Relaxed structures: NbMnCoAl

In NbMnCoAl, every Nb atom was replaced by V, Zr or Ta. Each began in the structure of NbMnCoAl, and the atoms and the lattice relaxed within its symmetry.

NbMnCoAl (F-43m), relaxed in PBE (VASP):
{"group": "F-43m", "cell": {"a": 5.942}, "sites": [["Al", "4b", 0, 0, 0.5], ["Co", "4c", 0.25, 0.25, 0.25], ["Mn", "4d", 0.25, 0.25, 0.75], ["Nb", "4a", 0, 0, 0]]}

VMnCoAl (F-43m), held on the lattice of NbMnCoAl, relaxed in PBE (VASP):
{"group": "F-43m", "cell": {"a": 5.942}, "sites": [["Al", "4b", 0, 0, 0.5], ["Co", "4c", 0.25, 0.25, 0.25], ["Mn", "4d", 0.25, 0.25, 0.75], ["V", "4a", 0, 0, 0]]}
